Trigonal Ga5AlN2Sb4 from first principles

Ga5AlN2Sb4 was modelled from Ga5AlN2As4 (P3m1; itself made from GaAs by substitution) by replacing As by Sb.

We optimised the atoms and lattice with plane-wave r2SCAN in VASP, keeping the symmetry. For comparison we relaxed it with PBEsol (VASP) and the machine-learned potential PET-MAD-S 1.6.

Computing times, on virtual CPUs of a shared AMD EPYC server
Method | k-points | One run
r2SCAN (VASP) | 9×9×2 | 5.3 min on 4 CPUs
PBEsol (VASP) | 9×9×2 | 6.3 min on 1 CPU
TASK (VASP) | 9×9×2 | 20 min on 6 CPUs
rSCAN (VASP) | 9×9×2 | 16 min on 8 CPUs
HSE06 (VASP) | 8×8×2 | 39 min on 16 CPUs
PET-MAD-S 1.6 | n/a | under 1 s on 1 CPU
One run is the wall time to compute the 12-atom cell from scratch, at fixed geometry with those k-points, plus any analysis of its bands, orbitals and charges, which differs between methods. HSE06 (VASP) takes its exact exchange from every second k-point along each axis.

A machine-learned potential finds that this structure, once disturbed, distorts and gains at least 142 meV per atom. The density of states is a broadened average over interpolated bands, and can be 20% or more from the value at the Fermi level itself.

Method | Formation energy (eV/atom) | Volume per atom (Å³) | Density of states within 0.4 eV of E_F (states/eV per atom)
r2SCAN | 0.104 | 22.96 | 0.13
PBEsol | 0.162 | 22.66 | 0.16
PET-MAD-S 1.6 | 0.095 | 22.84 | n/a

It has no band gap in r2SCAN.

At 0 K, PET-MAD-S 1.6 finds it unstable, with imaginary vibration at the zone centre (down to 52i cm⁻¹). In r2SCAN it is unstable against its elements.

The crystal is trigonal (P3m1). Its primitive cell in extended XYZ format, in Å:
12
Lattice="4.0173 0 0 -2.0086 3.4791 0 0 0 19.7152" pbc="T T T"
N 0 0 1.971
N 2.009 1.16 19.271
Al 2.009 1.16 6.163
Ga 0 0 0.065
Ga 0 2.319 2.41
Ga 0 0 9.902
Ga 0 2.319 13.598
Ga 2.009 1.16 17.359
Sb 0 2.319 5.075
Sb 2.009 1.16 8.828
Sb 0 0 12.521
Sb 0 2.319 16.2